Relaxed structures: Au3InSb2

In Au3InSb2, every In atom was replaced by Ga or Sn. Each began in the structure of Au3InSb2, and the atoms and the lattice relaxed within its symmetry.

Au3InSb2 (I4/mmm), relaxed in SG4 (VASP):
{"group": "I4/mmm", "cell": {"a": 3.935, "c": 17.327}, "sites": [["Au", "2a", 0, 0, 0], ["Au", "4e", 0, 0, 0.3257], ["In", "2b", 0, 0, 0.5], ["Sb", "4e", 0, 0, 0.157]]}

Au3GaSb2 (I4/mmm), relaxed in PBEsol (VASP):
{"group": "I4/mmm", "cell": {"a": 3.89, "c": 17.215}, "sites": [["Au", "2a", 0, 0, 0], ["Au", "4e", 0, 0, 0.3284], ["Ga", "2b", 0, 0, 0.5], ["Sb", "4e", 0, 0, 0.1566]]}

Au3GaSb2 (I4/mmm), relaxed in SG4 (VASP):
{"group": "I4/mmm", "cell": {"a": 3.869, "c": 17.275}, "sites": [["Au", "2a", 0, 0, 0], ["Au", "4e", 0, 0, 0.3252], ["Ga", "2b", 0, 0, 0.5], ["Sb", "4e", 0, 0, 0.1554]]}

Au3SnSb2 (I4/mmm), relaxed in SG4 (VASP):
{"group": "I4/mmm", "cell": {"a": 3.97, "c": 17.054}, "sites": [["Au", "2a", 0, 0, 0], ["Au", "4e", 0, 0, 0.3293], ["Sb", "4e", 0, 0, 0.1606], ["Sn", "2b", 0, 0, 0.5]]}

Au3GaSb2 (I4/mmm), held on the lattice of Au3InSb2, relaxed in r2SCAN (VASP):
{"group": "I4/mmm", "cell": {"a": 3.974, "c": 17.622}, "sites": [["Au", "2a", 0, 0, 0], ["Au", "4e", 0, 0, 0.3322], ["Ga", "2b", 0, 0, 0.5], ["Sb", "4e", 0, 0, 0.1542]]}

Au3GaSb2 (I4/mmm), held on the lattice of Au3InSb2, relaxed in PBEsol (VASP):
{"group": "I4/mmm", "cell": {"a": 3.947, "c": 17.353}, "sites": [["Au", "2a", 0, 0, 0], ["Au", "4e", 0, 0, 0.33], ["Ga", "2b", 0, 0, 0.5], ["Sb", "4e", 0, 0, 0.1567]]}

Au3GaSb2 (I4/mmm), held on the lattice of Au3InSb2, relaxed in SG4 (VASP):
{"group": "I4/mmm", "cell": {"a": 3.935, "c": 17.326}, "sites": [["Au", "2a", 0, 0, 0], ["Au", "4e", 0, 0, 0.3284], ["Ga", "2b", 0, 0, 0.5], ["Sb", "4e", 0, 0, 0.1565]]}
